Relaxed structures: CaPb

Films of CaPb with (110) faces were cut to different thicknesses. Each has the bulk's composition, and bare surfaces. The in-plane lattice was held at the bulk's, and all atoms relaxed.

CaPb (P4/mmm), relaxed in LDA (CP2K):
{"group": "P4/mmm", "cell": {"a": 3.493, "c": 4.469}, "sites": [["Ca", "1a", 0, 0, 0], ["Pb", "1d", 0.5, 0.5, 0.5]]}

The (110) surface of CaPb (P4/mmm), 5.0 Å film, relaxed in r2SCAN (our DFT code):
4
Lattice="4.5798 0 0 0 5.0814 0 0 0 15.5149" pbc="T T F"
Ca 0 2.541 6.409
Pb 2.29 0 6.7
Pb 2.29 2.541 8.815
Ca 0 0 9.106

The (110) surface of CaPb (P4/mmm), 5.0 Å film, relaxed in PBEsol (our DFT code):
4
Lattice="4.5362 0 0 0 5.0332 0 0 0 15.5149" pbc="T T F"
Ca 0 2.517 6.397
Pb 2.268 0 6.699
Pb 2.268 2.517 8.816
Ca 0 0 9.118

The (110) surface of CaPb (P4/mmm), 5.0 Å film, relaxed in LDA (CP2K):
4
Lattice="4.4689 0 0 0 4.9405 0 0 0 15.5149" pbc="T T F"
Ca 0 2.47 6.399
Pb 2.234 0 6.723
Pb 2.234 2.47 8.792
Ca 0 0 9.116

The (110) surface of CaPb (P4/mmm), 10.1 Å film, relaxed in r2SCAN (our DFT code):
8
Lattice="4.5798 0 0 0 5.0814 0 0 0 20.5447" pbc="T T F"
Ca 0 2.541 6.391
Pb 2.29 0 6.635
Pb 2.29 2.541 8.872
Ca 0 0 9.049
Ca 0 2.541 11.495
Pb 2.29 0 11.672
Pb 2.29 2.541 13.91
Ca 0 0 14.153

The (110) surface of CaPb (P4/mmm), 10.1 Å film, relaxed in PBEsol (our DFT code):
8
Lattice="4.5362 0 0 0 5.0332 0 0 0 20.5447" pbc="T T F"
Ca 0 2.517 6.415
Pb 2.268 0 6.665
Pb 2.268 2.517 8.9
Ca 0 0 9.066
Ca 0 2.517 11.479
Pb 2.268 0 11.645
Pb 2.268 2.517 13.88
Ca 0 0 14.13

The (110) surface of CaPb (P4/mmm), 10.1 Å film, relaxed in LDA (CP2K):
8
Lattice="4.4689 0 0 0 4.9405 0 0 0 20.5447" pbc="T T F"
Ca 0 2.47 6.457
Pb 2.234 0 6.738
Pb 2.234 2.47 8.918
Ca 0 0 9.092
Ca 0 2.47 11.453
Pb 2.234 0 11.627
Pb 2.234 2.47 13.806
Ca 0 0 14.088

The (110) surface of CaPb (P4/mmm), 15.1 Å film, relaxed in r2SCAN (our DFT code):
12
Lattice="4.5798 0 0 0 5.0814 0 0 0 25.5744" pbc="T T F"
Ca 0 2.541 6.343
Pb 2.29 0 6.573
Pb 2.29 2.541 8.847
Ca 0 0 9.019
Ca 0 2.541 11.486
Pb 2.29 0 11.613
Pb 2.29 2.541 13.962
Ca 0 0 14.088
Ca 0 2.541 16.555
Pb 2.29 0 16.728
Pb 2.29 2.541 19.002
Ca 0 0 19.231

The (110) surface of CaPb (P4/mmm), 15.1 Å film, relaxed in PBEsol (our DFT code):
12
Lattice="4.5362 0 0 0 5.0332 0 0 0 25.5744" pbc="T T F"
Ca 0 2.517 6.402
Pb 2.268 0 6.641
Pb 2.268 2.517 8.906
Ca 0 0 9.064
Ca 0 2.517 11.499
Pb 2.268 0 11.614
Pb 2.268 2.517 13.96
Ca 0 0 14.076
Ca 0 2.517 16.51
Pb 2.268 0 16.668
Pb 2.268 2.517 18.934
Ca 0 0 19.173

The (110) surface of CaPb (P4/mmm), 15.1 Å film, relaxed in LDA (CP2K):
12
Lattice="4.4689 0 0 0 4.9405 0 0 0 25.5744" pbc="T T F"
Ca 0 2.47 6.489
Pb 2.234 0 6.759
Pb 2.234 2.47 8.972
Ca 0 0 9.135
Ca 0 2.47 11.514
Pb 2.234 0 11.641
Pb 2.234 2.47 13.933
Ca 0 0 14.06
Ca 0 2.47 16.439
Pb 2.234 0 16.603
Pb 2.234 2.47 18.816
Ca 0 0 19.086

The (110) surface of CaPb (P4/mmm), 20.1 Å film, relaxed in r2SCAN (our DFT code):
16
Lattice="4.5798 0 0 0 5.0814 0 0 0 30.6042" pbc="T T F"
Ca 0 2.541 6.346
Pb 2.29 0 6.569
Pb 2.29 2.541 8.849
Ca 0 0 9.02
Ca 0 2.541 11.484
Pb 2.29 0 11.566
Pb 2.29 2.541 13.976
Ca 0 0 14.064
Ca 0 2.541 16.54
Pb 2.29 0 16.628
Pb 2.29 2.541 19.038
Ca 0 0 19.12
Ca 0 2.541 21.584
Pb 2.29 0 21.756
Pb 2.29 2.541 24.035
Ca 0 0 24.258

The (110) surface of CaPb (P4/mmm), 20.1 Å film, relaxed in PBEsol (our DFT code):
16
Lattice="4.5362 0 0 0 5.0332 0 0 0 30.6042" pbc="T T F"
Ca 0 2.517 6.418
Pb 2.268 0 6.645
Pb 2.268 2.517 8.922
Ca 0 0 9.079
Ca 0 2.517 11.516
Pb 2.268 0 11.591
Pb 2.268 2.517 14.003
Ca 0 0 14.074
Ca 0 2.517 16.53
Pb 2.268 0 16.601
Pb 2.268 2.517 19.013
Ca 0 0 19.088
Ca 0 2.517 21.525
Pb 2.268 0 21.682
Pb 2.268 2.517 23.959
Ca 0 0 24.186

The (110) surface of CaPb (P4/mmm), 20.1 Å film, relaxed in LDA (CP2K):
16
Lattice="4.4689 0 0 0 4.9405 0 0 0 30.6042" pbc="T T F"
Ca 0 2.47 6.561
Pb 2.234 0 6.822
Pb 2.234 2.47 9.041
Ca 0 0 9.203
Ca 0 2.47 11.584
Pb 2.234 0 11.669
Pb 2.234 2.47 14.021
Ca 0 0 14.103
Ca 0 2.47 16.502
Pb 2.234 0 16.583
Pb 2.234 2.47 18.935
Ca 0 0 19.02
Ca 0 2.47 21.402
Pb 2.234 0 21.564
Pb 2.234 2.47 23.783
Ca 0 0 24.043
